Relaxed structures: Ge4P2BrCl

The amount of C in a sheet of Ge4P2BrCl was varied, by putting it in place of one P atom (site 1 of 2) in cells of 32 and 16 atoms. In each cell the atoms and the in-plane lattice relaxed.

A sheet of Ge4P2BrCl, relaxed in PBE (CP2K):
8
Lattice="0 -4.645 0 3.7685 0 0 0 0 21.367" pbc="T T F"
Cl 0 -0.204 6.491
Ge 1.884 -1.486 7.651
Ge 0 -3.041 9.43
P 1.884 -4.575 9.601
P 0 -2.255 11.725
Ge 1.884 -0.72 11.893
Ge 0 -3.836 13.66
Br 1.884 -2.463 15.018

C substituting for P (site 1 of 2) in a sheet of Ge4P2BrCl, 12.5% C, spin-polarized, relaxed in PBEsol (GPAW):
32
Lattice="-7.2845 -4.4504 0 7.2845 -4.4504 0 0 0 21.367" pbc="T T F"
Cl -3.64 -4.608 6.626
Cl 0 -4.556 6.597
Cl 3.64 -4.608 6.626
Cl 0 -0.129 6.6
Ge -1.806 -5.856 7.741
Ge 1.806 -5.856 7.741
Ge -1.767 -1.502 7.737
Ge 1.767 -1.502 7.737
Ge 0 -7.339 9.443
Ge -3.652 -2.872 9.456
Ge 3.652 -2.872 9.456
P -5.461 -4.41 9.63
P 5.461 -4.41 9.63
P -1.776 -4.332 9.679
P 1.776 -4.332 9.679
Ge 0 -2.697 9.723
C 0 -1.979 11.634
P -3.577 -2.201 11.738
P 3.577 -2.201 11.738
P 0 -6.707 11.758
Ge -5.654 -5.219 11.88
Ge -1.822 -5.166 11.92
Ge 1.822 -5.166 11.92
Ge 5.654 -5.219 11.88
Ge 0 -3.408 13.04
Ge -3.684 -3.809 13.581
Ge 3.684 -3.809 13.581
Ge 0 -8.24 13.669
Br -1.732 -2.47 14.794
Br 1.732 -2.47 14.794
Br -1.887 -6.785 14.923
Br 1.887 -6.785 14.923

C substituting for P (site 1 of 2) in a sheet of Ge4P2BrCl, 12.5% C, spin-polarized, relaxed in PBE (CP2K):
32
Lattice="-7.4326 -4.659 0 7.4326 -4.659 0 0 0 21.367" pbc="T T F"
Cl -3.704 -4.853 6.529
Cl 3.704 -4.853 6.529
Cl 0 -4.808 6.519
Cl 0 -0.192 6.497
Ge -1.846 -6.07 7.716
Ge 1.846 -6.07 7.716
Ge -1.817 -1.498 7.706
Ge 1.817 -1.498 7.706
Ge 0 -7.715 9.444
Ge -3.725 -3.049 9.478
Ge 3.725 -3.049 9.478
P -5.581 -4.595 9.627
P 5.581 -4.595 9.627
P -1.818 -4.525 9.676
P 1.818 -4.525 9.676
Ge 0 -2.874 9.705
C 0 -2.104 11.616
P 0 -6.987 11.759
P -3.789 -6.927 11.753
P 3.789 -6.927 11.753
Ge -5.8 -5.507 11.866
Ge 5.8 -5.507 11.866
Ge -1.864 -5.433 11.913
Ge 1.864 -5.433 11.913
Ge 0 -3.553 13.023
Ge -3.724 -3.886 13.632
Ge 3.724 -3.886 13.632
Ge 0 -8.585 13.656
Br -1.767 -2.633 14.891
Br 1.767 -2.633 14.891
Br -1.945 -7.158 15.04
Br 1.945 -7.158 15.04

C substituting for P (site 1 of 2) in a sheet of Ge4P2BrCl, 25% C, relaxed in PBEsol (GPAW):
16
Lattice="3.5846 -4.4541 0 3.5846 4.4541 0 0 0 21.367" pbc="T T F"
Cl 3.585 -0.157 6.617
Cl 3.585 4.395 6.657
Ge 1.788 -1.428 7.786
Ge 5.381 -1.428 7.786
Ge 3.585 -2.891 9.465
P 1.843 0.096 9.699
P 5.327 0.096 9.699
Ge 3.585 1.747 9.762
P 3.585 -2.232 11.746
C 3.585 2.413 11.684
Ge 1.644 -0.834 11.893
Ge 5.525 -0.834 11.893
Ge 3.585 0.954 13.067
Ge 3.585 -3.853 13.543
Br 1.844 1.979 14.82
Br 5.325 1.979 14.82

C substituting for P (site 1 of 2) in a sheet of Ge4P2BrCl, 25% C, relaxed in PBE (CP2K):
16
Lattice="3.6546 -4.634 0 3.6546 4.634 0 0 0 21.367" pbc="T T F"
Cl 3.655 -0.163 6.533
Cl 3.655 4.546 6.558
Ge 1.827 -1.418 7.746
Ge 5.482 -1.418 7.746
Ge 3.655 -3.034 9.477
P 1.867 0.114 9.701
P 5.442 0.114 9.701
Ge 3.655 1.773 9.767
C 3.655 2.497 11.696
P 3.655 -2.293 11.758
Ge 1.658 -0.899 11.891
Ge 5.651 -0.899 11.891
Ge 3.655 1.027 13.093
Ge 3.655 -3.957 13.553
Br 1.877 2.005 14.913
Br 5.432 2.005 14.913
